Relaxed structures: InGa2Al3P6

Hydrostatic pressure was applied to InGa2Al3P6. The atoms and the lattice relaxed at each pressure.

InGa2Al3P6 (P-4m2), relaxed in PBEsol (VASP):
{"group": "P-4m2", "cell": {"a": 3.906, "c": 16.589}, "sites": [["Al", "1b", 0.5, 0.5, 0], ["Al", "2f", 0.5, 0.5, 0.3247], ["Ga", "2e", 0, 0, 0.1623], ["In", "1d", 0, 0, 0.5], ["P", "2g", 0, 0.5, 0.2434], ["P", "2g", 0, 0.5, 0.5951], ["P", "2g", 0, 0.5, 0.9189]]}

InGa2Al3P6 (P-4m2), relaxed in PBEsol+D3 (GPAW):
{"group": "P-4m2", "cell": {"a": 3.9, "c": 16.542}, "sites": [["Al", "1b", 0.5, 0.5, 0], ["Al", "2f", 0.5, 0.5, 0.3257], ["Ga", "2e", 0, 0, 0.1628], ["In", "1d", 0, 0, 0.5], ["P", "2g", 0, 0.5, 0.2449], ["P", "2g", 0, 0.5, 0.5944], ["P", "2g", 0, 0.5, 0.9193]]}

InGa2Al3P6 (P-4m2), relaxed in LAK (VASP):
{"group": "P-4m2", "cell": {"a": 3.943, "c": 16.783}, "sites": [["Al", "1b", 0.5, 0.5, 0], ["Al", "2f", 0.5, 0.5, 0.3248], ["Ga", "2e", 0, 0, 0.1627], ["In", "1d", 0, 0, 0.5], ["P", "2g", 0, 0.5, 0.2445], ["P", "2g", 0, 0.5, 0.5959], ["P", "2g", 0, 0.5, 0.9195]]}

InGa2Al3P6 (P-4m2), at 0.5 GPa, relaxed in r2SCAN (VASP):
{"group": "P-4m2", "cell": {"a": 3.904, "c": 16.591}, "sites": [["Al", "1b", 0.5, 0.5, 0], ["Al", "2f", 0.5, 0.5, 0.3246], ["Ga", "2e", 0, 0, 0.1622], ["In", "1d", 0, 0, 0.5], ["P", "2g", 0, 0.5, 0.2436], ["P", "2g", 0, 0.5, 0.5955], ["P", "2g", 0, 0.5, 0.9191]]}

InGa2Al3P6 (P-4m2), at 0.5 GPa, relaxed in PBEsol (VASP):
{"group": "P-4m2", "cell": {"a": 3.899, "c": 16.557}, "sites": [["Al", "1b", 0.5, 0.5, 0], ["Al", "2f", 0.5, 0.5, 0.3247], ["Ga", "2e", 0, 0, 0.1623], ["In", "1d", 0, 0, 0.5], ["P", "2g", 0, 0.5, 0.2434], ["P", "2g", 0, 0.5, 0.5951], ["P", "2g", 0, 0.5, 0.9189]]}

InGa2Al3P6 (P-4m2), at 0.5 GPa, relaxed in PBEsol+D3 (GPAW):
{"group": "P-4m2", "cell": {"a": 3.893, "c": 16.509}, "sites": [["Al", "1b", 0.5, 0.5, 0], ["Al", "2f", 0.5, 0.5, 0.3256], ["Ga", "2e", 0, 0, 0.1628], ["In", "1d", 0, 0, 0.5], ["P", "2g", 0, 0.5, 0.2449], ["P", "2g", 0, 0.5, 0.5944], ["P", "2g", 0, 0.5, 0.9193]]}

InGa2Al3P6 (P-4m2), at 1 GPa, relaxed in r2SCAN (VASP):
{"group": "P-4m2", "cell": {"a": 3.897, "c": 16.558}, "sites": [["Al", "1b", 0.5, 0.5, 0], ["Al", "2f", 0.5, 0.5, 0.3246], ["Ga", "2e", 0, 0, 0.1622], ["In", "1d", 0, 0, 0.5], ["P", "2g", 0, 0.5, 0.2436], ["P", "2g", 0, 0.5, 0.5955], ["P", "2g", 0, 0.5, 0.9192]]}

InGa2Al3P6 (P-4m2), at 1 GPa, relaxed in PBEsol (VASP):
{"group": "P-4m2", "cell": {"a": 3.891, "c": 16.525}, "sites": [["Al", "1b", 0.5, 0.5, 0], ["Al", "2f", 0.5, 0.5, 0.3247], ["Ga", "2e", 0, 0, 0.1622], ["In", "1d", 0, 0, 0.5], ["P", "2g", 0, 0.5, 0.2434], ["P", "2g", 0, 0.5, 0.5951], ["P", "2g", 0, 0.5, 0.9188]]}

InGa2Al3P6 (P-4m2), at 1 GPa, relaxed in PBEsol+D3 (GPAW):
{"group": "P-4m2", "cell": {"a": 3.886, "c": 16.477}, "sites": [["Al", "1b", 0.5, 0.5, 0], ["Al", "2f", 0.5, 0.5, 0.3256], ["Ga", "2e", 0, 0, 0.1628], ["In", "1d", 0, 0, 0.5], ["P", "2g", 0, 0.5, 0.2449], ["P", "2g", 0, 0.5, 0.5944], ["P", "2g", 0, 0.5, 0.9193]]}

InGa2Al3P6 (P-4m2), at 1.5 GPa, relaxed in r2SCAN (VASP):
{"group": "P-4m2", "cell": {"a": 3.89, "c": 16.527}, "sites": [["Al", "1b", 0.5, 0.5, 0], ["Al", "2f", 0.5, 0.5, 0.3246], ["Ga", "2e", 0, 0, 0.1622], ["In", "1d", 0, 0, 0.5], ["P", "2g", 0, 0.5, 0.2436], ["P", "2g", 0, 0.5, 0.5955], ["P", "2g", 0, 0.5, 0.9192]]}

InGa2Al3P6 (P-4m2), at 1.5 GPa, relaxed in PBEsol (VASP):
{"group": "P-4m2", "cell": {"a": 3.884, "c": 16.493}, "sites": [["Al", "1b", 0.5, 0.5, 0], ["Al", "2f", 0.5, 0.5, 0.3247], ["Ga", "2e", 0, 0, 0.1622], ["In", "1d", 0, 0, 0.5], ["P", "2g", 0, 0.5, 0.2434], ["P", "2g", 0, 0.5, 0.5951], ["P", "2g", 0, 0.5, 0.9188]]}

InGa2Al3P6 (P-4m2), at 1.5 GPa, relaxed in PBEsol+D3 (GPAW):
{"group": "P-4m2", "cell": {"a": 3.879, "c": 16.446}, "sites": [["Al", "1b", 0.5, 0.5, 0], ["Al", "2f", 0.5, 0.5, 0.3256], ["Ga", "2e", 0, 0, 0.1627], ["In", "1d", 0, 0, 0.5], ["P", "2g", 0, 0.5, 0.2449], ["P", "2g", 0, 0.5, 0.5944], ["P", "2g", 0, 0.5, 0.9194]]}

InGa2Al3P6 (P-4m2), at 1.5 GPa, relaxed in LAK (VASP):
{"group": "P-4m2", "cell": {"a": 3.922, "c": 16.683}, "sites": [["Al", "1b", 0.5, 0.5, 0], ["Al", "2f", 0.5, 0.5, 0.3245], ["Ga", "2e", 0, 0, 0.1622], ["In", "1d", 0, 0, 0.5], ["P", "2g", 0, 0.5, 0.2441], ["P", "2g", 0, 0.5, 0.5961], ["P", "2g", 0, 0.5, 0.9198]]}
